Relaxed structures: Ru2Al3

In Ru2Al3, every Ru atom was replaced by Ir or Pt. Each began in the structure of Ru2Al3, and the atoms and the lattice relaxed within its symmetry.

Ir2Al3 (I4/mmm), unstable to distortion according to a learned potential, relaxed in r2SCAN (our DFT code):
{"group": "I4/mmm", "cell": {"a": 3.159, "c": 13.918}, "sites": [["Al", "2a", 0, 0, 0], ["Al", "4e", 0, 0, 0.196], ["Ir", "4e", 0, 0, 0.393]]}

Ir2Al3 (I4/mmm), unstable to distortion according to a learned potential, relaxed in PBEsol (our DFT code):
{"group": "I4/mmm", "cell": {"a": 3.159, "c": 13.877}, "sites": [["Al", "2a", 0, 0, 0], ["Al", "4e", 0, 0, 0.196], ["Ir", "4e", 0, 0, 0.3933]]}

Ir2Al3 (I4/mmm), unstable to distortion according to a learned potential, relaxed in BEEF-vdW (VASP):
{"group": "I4/mmm", "cell": {"a": 3.191, "c": 13.996}, "sites": [["Al", "2a", 0, 0, 0], ["Al", "4e", 0, 0, 0.1965], ["Ir", "4e", 0, 0, 0.3929]]}

Ir2Al3 (I4/mmm), unstable to distortion according to a learned potential, relaxed in HSE06 (our DFT code):
{"group": "I4/mmm", "cell": {"a": 3.151, "c": 13.901}, "sites": [["Al", "2a", 0, 0, 0], ["Al", "4e", 0, 0, 0.1959], ["Ir", "4e", 0, 0, 0.393]]}

Ir2Al3 (I4/mmm), unstable to distortion according to a learned potential, relaxed in HSEsol (our DFT code):
{"group": "I4/mmm", "cell": {"a": 3.134, "c": 13.843}, "sites": [["Al", "2a", 0, 0, 0], ["Al", "4e", 0, 0, 0.1959], ["Ir", "4e", 0, 0, 0.3932]]}

Pt2Al3 (I4/mmm), unstable to distortion according to a learned potential, relaxed in r2SCAN (our DFT code):
{"group": "I4/mmm", "cell": {"a": 3.302, "c": 13.511}, "sites": [["Al", "2a", 0, 0, 0], ["Al", "4e", 0, 0, 0.1955], ["Pt", "4e", 0, 0, 0.3907]]}

Pt2Al3 (I4/mmm), unstable to distortion according to a learned potential, relaxed in PBEsol (our DFT code):
{"group": "I4/mmm", "cell": {"a": 3.298, "c": 13.478}, "sites": [["Al", "2a", 0, 0, 0], ["Al", "4e", 0, 0, 0.1954], ["Pt", "4e", 0, 0, 0.3913]]}

Pt2Al3 (I4/mmm), unstable to distortion according to a learned potential, relaxed in BEEF-vdW (VASP):
{"group": "I4/mmm", "cell": {"a": 3.337, "c": 13.631}, "sites": [["Al", "2a", 0, 0, 0], ["Al", "4e", 0, 0, 0.1959], ["Pt", "4e", 0, 0, 0.3906]]}

Pt2Al3 (I4/mmm), unstable to distortion according to a learned potential, relaxed in HSE06 (our DFT code):
{"group": "I4/mmm", "cell": {"a": 3.299, "c": 13.512}, "sites": [["Al", "2a", 0, 0, 0], ["Al", "4e", 0, 0, 0.1957], ["Pt", "4e", 0, 0, 0.3908]]}

Pt2Al3 (I4/mmm), unstable to distortion according to a learned potential, relaxed in HSEsol (our DFT code):
{"group": "I4/mmm", "cell": {"a": 3.278, "c": 13.448}, "sites": [["Al", "2a", 0, 0, 0], ["Al", "4e", 0, 0, 0.1956], ["Pt", "4e", 0, 0, 0.3912]]}

Pt2Al3 (I4/mmm), held on the lattice of Ru2Al3, relaxed in r2SCAN (our DFT code):
{"group": "I4/mmm", "cell": {"a": 3.077, "c": 14.275}, "sites": [["Al", "2a", 0, 0, 0], ["Al", "4e", 0, 0, 0.1962], ["Pt", "4e", 0, 0, 0.3919]]}

Pt2Al3 (I4/mmm), held on the lattice of Ru2Al3, relaxed in PBEsol (our DFT code):
{"group": "I4/mmm", "cell": {"a": 3.073, "c": 14.253}, "sites": [["Al", "2a", 0, 0, 0], ["Al", "4e", 0, 0, 0.1961], ["Pt", "4e", 0, 0, 0.3921]]}

Pt2Al3 (I4/mmm), held on the lattice of Ru2Al3, relaxed in BEEF-vdW (VASP):
{"group": "I4/mmm", "cell": {"a": 3.106, "c": 14.359}, "sites": [["Al", "2a", 0, 0, 0], ["Al", "4e", 0, 0, 0.1967], ["Pt", "4e", 0, 0, 0.3919]]}

Pt2Al3 (I4/mmm), held on the lattice of Ru2Al3, relaxed in HSE06 (our DFT code):
{"group": "I4/mmm", "cell": {"a": 3.063, "c": 14.292}, "sites": [["Al", "2a", 0, 0, 0], ["Al", "4e", 0, 0, 0.196], ["Pt", "4e", 0, 0, 0.3914]]}

Pt2Al3 (I4/mmm), held on the lattice of Ru2Al3, relaxed in HSEsol (our DFT code):
{"group": "I4/mmm", "cell": {"a": 3.046, "c": 14.222}, "sites": [["Al", "2a", 0, 0, 0], ["Al", "4e", 0, 0, 0.196], ["Pt", "4e", 0, 0, 0.3917]]}
